Relaxed structures: MnPt2Ni9

One point defect at a time was put into MnPt2Ni9: Ni vacancy (site 1 of 4); Pt vacancy. The perfect cell has 24 atoms. Its lattice was held, and the atoms relaxed.

A neutral Ni vacancy (site 1 of 4) in MnPt2Ni9 (P2/m), 24-atom cell, spin-polarized, relaxed in PBEsol:
23
Lattice="5.0531 -0.0004 -3.5677 5.0531 -0.0004 3.5677 2.5271 -7.583 0" pbc="T T T"
Mn 5.134 -0.054 -3.489
Ni 6.373 -6.37 -1.784
Ni 8.858 -6.356 -1.784
Ni 6.284 -3.793 -1.784
Ni 8.814 -3.786 -1.784
Ni 3.783 -1.261 -1.784
Pt 7.514 -2.47 -0.071
Mn 5.134 -0.054 -0.078
Ni 5.106 -7.571 0.001
Ni 10.159 -7.571 -0.001
Ni 2.522 -5.106 0.007
Pt 5.047 -5.061 -0.007
Ni 7.575 -5.106 -0.007
Pt 10.1 -5.061 0.007
Ni 5.008 -2.492 0.003
Ni 10.061 -2.493 -0.003
Pt 2.461 -2.47 0.071
Ni 6.364 -6.362 1.784
Ni 8.816 -6.37 1.784
Ni 6.306 -3.768 1.784
Ni 8.799 -3.763 1.784
Ni 3.853 -1.208 1.784
Ni 6.296 -1.231 1.784

A neutral Pt vacancy in MnPt2Ni9 (P2/m), 24-atom cell, spin-polarized, relaxed in PBEsol:
23
Lattice="5.0531 -0.0004 -3.5677 5.0531 -0.0004 3.5677 2.5271 -7.583 0" pbc="T T T"
Ni 8.848 -6.317 -1.836
Ni 3.811 -3.831 -1.75
Ni 3.811 -1.228 -1.766
Ni 6.295 -1.227 -1.786
Ni 6.314 -6.318 -1.734
Ni 6.293 -3.832 -1.745
Mn 7.596 -7.568 0
Mn 12.615 -7.554 0
Ni 5.05 -7.544 0
Ni 2.567 -5.083 0
Ni 7.545 -5.096 0
Pt 10.109 -5.072 0
Pt 2.529 -2.539 0
Ni 5.053 -2.532 0
Pt 7.577 -2.54 0
Ni 10.106 -2.49 0
Ni 7.582 -0.001 0
Ni 6.314 -6.318 1.734
Ni 6.293 -3.832 1.745
Ni 8.848 -6.317 1.836
Ni 3.811 -3.831 1.75
Ni 3.811 -1.228 1.766
Ni 6.295 -1.227 1.786
